Tetragonal Fe2Al from first principles

The starting structure is a calculated one from the Alexandria database (agm003209218).

Method
The geometry is from PBEsol (our DFT code, 420 eV cutoff) under symmetry constraints. Single-point runs followed with the hybrid HSE06 (our DFT code). Values from the machine-learned potential PET-OMat-S follow a separate relaxation.

Computing times, on virtual CPUs of a shared Intel Xeon server
Method | k-points | One run
PBEsol (our DFT code) | 8×8×8 | 2.7 min on 1 CPU
r2SCAN (our DFT code) | 8×8×8 | 3 min on 1 CPU
HSE06 (our DFT code) | 8×8×8 | 2.3 min on 16 CPUs
PET-OMat-S | n/a | under 1 s on 1 CPU
PBEsol+DMFT (w2dynamics) | 10×10×10 | not given
One run is the wall time to compute the 12-atom cell from scratch, at fixed geometry with those k-points, plus any analysis of its bands, orbitals and charges, which differs between methods. DMFT's k-points and times are for primitive cells, which can have fewer atoms, and one run covers its bands and all the iterations of its loop.

HSE06 tends to make a metal's bands too wide and its moments too large, so a GGA is often nearer to measurement. The density of states is a broadened average over interpolated bands, and can be 20% or more from the value at the Fermi level itself. Bulk Fe2Al was computed with parallel spins. At its relaxed geometry under PBEsol, the lower of two antiparallel starts ends about 25 meV per magnetic atom higher, and no other order was tried.

Properties
Property | Method and value
Formation energy (eV/atom) | PBEsol gives −0.195, PET-OMat-S gives −0.216
Spin moment per atom (μB) | PBEsol gives 1.40, HSE06 gives 1.76
Volume per atom (Å³) | PBEsol gives 11.82, PET-OMat-S gives 12.30
Density of states within 0.4 eV of E_F (states/eV per atom) | PBEsol gives 0.86, HSE06 gives 0.32

It has no band gap in PBEsol, and the states at the Fermi level are mainly Fe d. It has none in HSE06 either. r2SCAN-L in the program VASP has no result, as it failed a test of convergence. Dynamical mean-field theory (PBEsol+DMFT in w2dynamics; U = 6.6 eV and J = 0.82 eV on Fe d) describes the paramagnet at 600 K. Such results depend on U and J. The paramagnet is a bad metal, in which d electrons of Fe scatter too strongly to form quasiparticles, so it has no mass enhancement. It has unscreened d moments of up to 1.6 μB.

Stability
At 0 K, PBEsol finds it unstable against strain.

Structure
The crystal is tetragonal (I41/amd). Its primitive cell in extended XYZ format, in Å:
12
Lattice="0 -3.5665 0 -3.5665 0 0 1.7832 -1.7832 -11.1556" pbc="T T T"
Al -1.783 -1.783 -1.792
Al 0 -1.783 -3.786
Al 0 -1.783 -7.37
Al 0 -3.566 -9.364
Fe 0 -3.566 -5.577
Fe -1.783 -3.566 -0.001
Fe -1.783 -3.566 -11.155
Fe -1.783 -1.783 -5.579
Fe 0 -3.566 -1.853
Fe -1.783 -3.566 -3.725
Fe -1.783 -3.566 -7.431
Fe -1.783 -1.783 -9.303